NiCuZn2Se4 (I-42m)

NiCuZn2Se4 was modelled from MgCuZn2Se4 (I-42m) by replacing Mg by Ni.

r2SCAN: meta-GGA DFT (VASP), gave the structure
PBEsol: plane-wave DFT (GPAW), relaxed for itself
PET-OMat-S: machine-learned potential, relaxed for itself

Computing times, on virtual CPUs of a shared Intel Xeon server
Method | k-points | One run
r2SCAN (VASP) | 9×9×9 | not given
PBEsol (GPAW) | 9×9×9 | 2.5 min on 6 CPUs
TASK (VASP) | 9×9×9 | not given
PET-OMat-S | n/a | under 1 s on 1 CPU
PBEsol+DMFT (w2dynamics) | 6×6×6 | not given
One run is the wall time to compute the 8-atom cell from scratch, at fixed geometry with those k-points, plus any analysis of its bands, orbitals and charges, which differs between methods. DMFT's k-points and times are for primitive cells, which can have fewer atoms, and one run covers its bands and all the iterations of its loop.

The properties listed below are for a state with no moment on Ni. The density of states is a broadened average over interpolated bands, and can be 20% or more from the value at the Fermi level itself.

data_NiCuZn2Se4
_symmetry_space_group_name_H-M 'I-42m'
_symmetry_Int_Tables_number 121
_cell_length_a 5.439
_cell_length_b 5.439
_cell_length_c 11.383
_cell_angle_alpha 90
_cell_angle_beta 90
_cell_angle_gamma 90
loop_
_atom_site_label
_atom_site_fract_x
_atom_site_fract_y
_atom_site_fract_z
Ni1 0 0 0.5
Cu1 0 0 0
Zn1 0 0.5 0.25
Se1 0.2435 0.2435 0.3809

Property | r2SCAN | PBEsol | PET-OMat-S
Formation energy (eV/atom) | −0.460 | −0.341 | −0.374
Volume per atom (Å³) | 21.05 | 20.64 | 21.81
Bulk modulus (GPa) | n/a | n/a | 60
Density of states at E_F (states/eV per atom) | 0.66 | 0.64 | n/a

It has no band gap in r2SCAN, and the states at the Fermi level are mainly Ni d and Se p. Local-orbital LDA in the program SIESTA disagrees on the formation energy, giving −0.186 eV/atom. The hybrid HSE06 in the program VASP has no result, as it failed a test of convergence. Dynamical mean-field theory (PBEsol+DMFT in w2dynamics; U = 9.4 eV and J = 0.98 eV on Cu d; U = 8.5 eV and J = 0.93 eV on Ni d; a static U of 3 eV on Se p) describes the paramagnet at 600 K. Such results depend on U and J, and some true Mott insulators stay metals. The paramagnet is a Fermi liquid. It has a mass enhancement of 1.5 and no large unscreened d moment.

At 0 K, PET-OMat-S finds no imaginary vibration in a supercell of 64 atoms.